NiPd3O4 (Fmmm)

NiPd3O4 was modelled from PdO (P42/mmc) by replacing 25% of the Pd by Ni in an ordered pattern.

We optimised the atoms and lattice with plane-wave r2SCAN in VASP, keeping the symmetry. For comparison we relaxed it with PBEsol (VASP).

Computing times, on virtual CPUs of a shared Intel Xeon server
Method | k-points | One run
r2SCAN (VASP) | 8×8×8 | not given
PBEsol (VASP) | 8×8×8 | not given
SCAN+rVV10 (VASP) | 8×8×8 | not given
PBEsol+DMFT (w2dynamics) | 8×8×8 | 25 min on 8 CPUs
One run is the wall time to compute the 8-atom cell from scratch, at fixed geometry with those k-points, plus any analysis of its bands, orbitals and charges, which differs between methods. DMFT's k-points and times are for primitive cells, which can have fewer atoms, and one run covers its bands and all the iterations of its loop.

The properties listed below are for a state with no moment on Ni. The thermal expansion is from quasi-harmonic theory to first order, for the perfect crystal. Against 74 measured crystals, r2SCAN's mean coefficient was typically 10% off, and one time in ten 30% or more. PBEsol's was no worse, at 9% and 21%. The phonons were computed in supercells, with k-meshes of their own and a smearing of 0.3 eV. The learned potential's expansion is only a rough guide: typically 10% off PBEsol's, and at times a third or more. A metal's electrons add a small part, which the learned potential leaves out. The heat capacity is that of harmonic phonons and any free electrons at the static lattice, with the work of expansion. Against 65 measured crystals, the heat capacity in r2SCAN or PBEsol was typically 1.5% off, and one time in ten 5% or more.

Formation energy (eV/atom): r2SCAN gives −0.734, PBEsol gives −0.622
Volume per atom (Å³): r2SCAN gives 11.82, PBEsol gives 11.61
Mean linear thermal expansion coefficient at 300 K (10⁻⁶/K): r2SCAN gives 5.19, PBEsol gives 5.40
Heat capacity at constant pressure at 300 K (J/(K·mol of atoms)): r2SCAN gives 19.2, PBEsol gives 19.3

It has no band gap in r2SCAN, and the states at the Fermi level are mainly Pd d and Ni d. In Quantum ESPRESSO, PBEsol gives a formation energy of −0.572 eV/atom (while in VASP it gives −0.622 eV/atom). Dynamical mean-field theory (PBEsol+DMFT in w2dynamics; U = 8.9 eV and J = 0.93 eV on Ni d; U = 5.2 eV and J = 0.7 eV on Pd d; a static U of 8 eV on O p) describes the paramagnet at 600 K. Such results depend on U and J, and some true Mott insulators stay metals. The paramagnet is a semimetal, or has a gap too narrow to survive at this temperature. It has unscreened d moments of up to 1.8 μB.

At 0 K, r2SCAN finds no imaginary vibration at the zone centre. Its r2SCAN energy of mixing from PdO and NiO in the P42/mmc structure is +13 meV/atom.

The crystal is orthorhombic (Fmmm). Its primitive cell in JSON:
{"lattice_angstrom": [[-3.0619, 2.9326, 0.0], [-3.0619, -2.9326, 0.0], [3.0619, 0.0, 5.2646]], "species": ["O", "O", "O", "O", "Ni", "Pd", "Pd", "Pd"], "fractional": [[0.1349, 0.1083, 0.2432], [0.6083, 0.6349, 0.2432], [0.3651, 0.3917, 0.7568], [0.8917, 0.8651, 0.7568], [0.25, 0.75, 0.0], [0.75, 0.25, 0.0], [0.0, 0.0, 0.5], [0.5, 0.5, 0.5]]}